Relaxed structures: Al2PSb

Biaxial strain was applied to Al2PSb in the (0001) plane. Positive strain is tensile. Indices refer to the conventional cell of the ordered crystal (R3m). The atoms and the rest of the lattice relaxed, so that the only stress is the imposed one.

Al2PSb (R3m), relaxed in AM05 (VASP):
{"group": "R3m", "cell": {"a": 4.111, "c": 20.265}, "sites": [["Al", "3a", 0, 0, 0.0077], ["Al", "3a", 0, 0, 0.4915], ["P", "3a", 0, 0, 0.3744], ["Sb", "3a", 0, 0, 0.8764]]}

Al2PSb (R3m), -1% biaxial strain in the (0001) plane, relaxed in PBE (GPAW):
{"group": "R3m", "cell": {"a": 4.098, "c": 20.494}, "sites": [["Al", "3a", 0, 0, 0.5087], ["Al", "3a", 0, 0, 0.9928], ["P", "3a", 0, 0, 0.6252], ["Sb", "3a", 0, 0, 0.1233]]}

Al2PSb (R3m), -1% biaxial strain in the (0001) plane, relaxed in LDA (CP2K):
{"group": "R3m", "cell": {"a": 4.031, "c": 20.14}, "sites": [["Al", "3a", 0, 0, 0.5084], ["Al", "3a", 0, 0, 0.993], ["P", "3a", 0, 0, 0.6252], ["Sb", "3a", 0, 0, 0.1234]]}

Al2PSb (R3m), -0.5% biaxial strain in the (0001) plane, relaxed in PBE (GPAW):
{"group": "R3m", "cell": {"a": 4.119, "c": 20.443}, "sites": [["Al", "3a", 0, 0, 0.0073], ["Al", "3a", 0, 0, 0.4915], ["P", "3a", 0, 0, 0.3747], ["Sb", "3a", 0, 0, 0.8764]]}

Al2PSb (R3m), -0.5% biaxial strain in the (0001) plane, relaxed in LDA (CP2K):
{"group": "R3m", "cell": {"a": 4.051, "c": 20.088}, "sites": [["Al", "3a", 0, 0, 0.0072], ["Al", "3a", 0, 0, 0.4918], ["P", "3a", 0, 0, 0.3747], ["Sb", "3a", 0, 0, 0.8763]]}

Al2PSb (R3m), +0.5% biaxial strain in the (0001) plane, relaxed in PBE (GPAW):
{"group": "R3m", "cell": {"a": 4.16, "c": 20.342}, "sites": [["Al", "3a", 0, 0, 0.0076], ["Al", "3a", 0, 0, 0.492], ["P", "3a", 0, 0, 0.3745], ["Sb", "3a", 0, 0, 0.8759]]}

Al2PSb (R3m), +0.5% biaxial strain in the (0001) plane, relaxed in LDA (CP2K):
{"group": "R3m", "cell": {"a": 4.092, "c": 19.987}, "sites": [["Al", "3a", 0, 0, 0.0074], ["Al", "3a", 0, 0, 0.4923], ["P", "3a", 0, 0, 0.3744], ["Sb", "3a", 0, 0, 0.8759]]}

Al2PSb (R3m), +1% biaxial strain in the (0001) plane, relaxed in PBE (GPAW):
{"group": "R3m", "cell": {"a": 4.181, "c": 20.293}, "sites": [["Al", "3a", 0, 0, 0.5078], ["Al", "3a", 0, 0, 0.9923], ["P", "3a", 0, 0, 0.6256], ["Sb", "3a", 0, 0, 0.1243]]}

Al2PSb (R3m), +1% biaxial strain in the (0001) plane, relaxed in AM05 (VASP):
{"group": "R3m", "cell": {"a": 4.152, "c": 20.161}, "sites": [["Al", "3a", 0, 0, 0.508], ["Al", "3a", 0, 0, 0.992], ["P", "3a", 0, 0, 0.6258], ["Sb", "3a", 0, 0, 0.1241]]}

Al2PSb (R3m), +1% biaxial strain in the (0001) plane, relaxed in revTPSS (VASP):
{"group": "R3m", "cell": {"a": 4.153, "c": 20.186}, "sites": [["Al", "3a", 0, 0, 0.0079], ["Al", "3a", 0, 0, 0.4919], ["P", "3a", 0, 0, 0.3742], ["Sb", "3a", 0, 0, 0.8759]]}

Al2PSb (R3m), +1% biaxial strain in the (0001) plane, relaxed in LDA (CP2K):
{"group": "R3m", "cell": {"a": 4.112, "c": 19.938}, "sites": [["Al", "3a", 0, 0, 0.0075], ["Al", "3a", 0, 0, 0.4925], ["P", "3a", 0, 0, 0.3743], ["Sb", "3a", 0, 0, 0.8756]]}

Al2PSb (R3m), +1% biaxial strain in the (0001) plane, other dimensions held, relaxed in PBE (GPAW):
{"group": "R3m", "cell": {"a": 4.181, "c": 20.392}, "sites": [["Al", "3a", 0, 0, 0.5079], ["Al", "3a", 0, 0, 0.9924], ["P", "3a", 0, 0, 0.6254], ["Sb", "3a", 0, 0, 0.1242]]}

Al2PSb (R3m), +1% biaxial strain in the (0001) plane, other dimensions held, relaxed in LDA (CP2K):
{"group": "R3m", "cell": {"a": 4.112, "c": 20.038}, "sites": [["Al", "3a", 0, 0, 0.0074], ["Al", "3a", 0, 0, 0.4924], ["P", "3a", 0, 0, 0.3745], ["Sb", "3a", 0, 0, 0.8757]]}
